Cubic Fe3Ga2C from first principles

The starting structure is that of Mo3Al2C (P4132), with Mo replaced by Fe, and Al replaced by Ga.

VASP relaxed the atoms and the lattice in PBE, with PBE PAW potentials (C, Fe_pv, Ga_d), a 520 eV cutoff, Gaussian smearing of 0.1 eV and 4×4×4 k-points along the computed cell's own vectors. The spins are collinear and spin–orbit coupling is left out, so no moment has an orbital part. An atom's moment is the part within a sphere round it, so the atoms' moments needn't add up to the cell's. In a test, such moments on V to Ni lay typically 0.2 to 0.4 μB from measured ordered moments. In a test, a search of spin orders like the one below ended with antiparallel spins for three in four known antiferromagnets, and with parallel ones for seven in eight ferromagnets.

Computing times, on virtual CPUs of a shared Intel Xeon server
Method | k-points | Work | Runs | Total CPU time
PBE (VASP) | 4×4×4 | 1 cell of 24 atoms, relaxed | 4 | 12 h
A total includes any relaxation, mostly from another method's geometry, and further runs for band edges, spin states, other properties or references, whose cells and meshes can differ.

The PBE formation energy is against the pure elements, each relaxed by the same method, and has no fitted corrections. In a test on known compounds, such values lay typically 0.05 eV per atom from measured enthalpies, and over 0.18 in one case of ten.

Property | Method and value
Net spin moment of the 24-atom cell | PBE gives 17.03 μB
Formation energy | PBE gives 0.038 eV/atom
Volume | PBE gives 10.90 Å³ per atom

In PBE the state given has parallel spins, and no gap or one of under 0.1 eV. Its spins started with sizes of 3 μB on Fe. The crystal was first relaxed from a start with parallel spins, and two other patterns of signs were then tried at that geometry. The first state is the one given. The nearest other had antiparallel spins that cancel, and lay 83 meV per atom of Fe above it. An order that wasn't tried may lie lower. The relaxation kept the symmetry of the atoms and their starting spins. Any distortions of under 0.02 Å were then averaged out.

As the formation energy is positive, the crystal is unstable against its elements in this method.

The crystal is cubic, P4132 (No. 213), with a = 6.396 Å. These and the sites are of the conventional cell, and the computed one has 24 atoms.

Element | Site | Position | Spin moment in PBE (μB)
C | 4a | 0.3750, 0.3750, 0.3750 | −0.09
Fe | 12d | 0.1250, 0.2018, 0.4518 | 1.52
Ga | 8c | 0.0592, 0.0592, 0.0592 | −0.06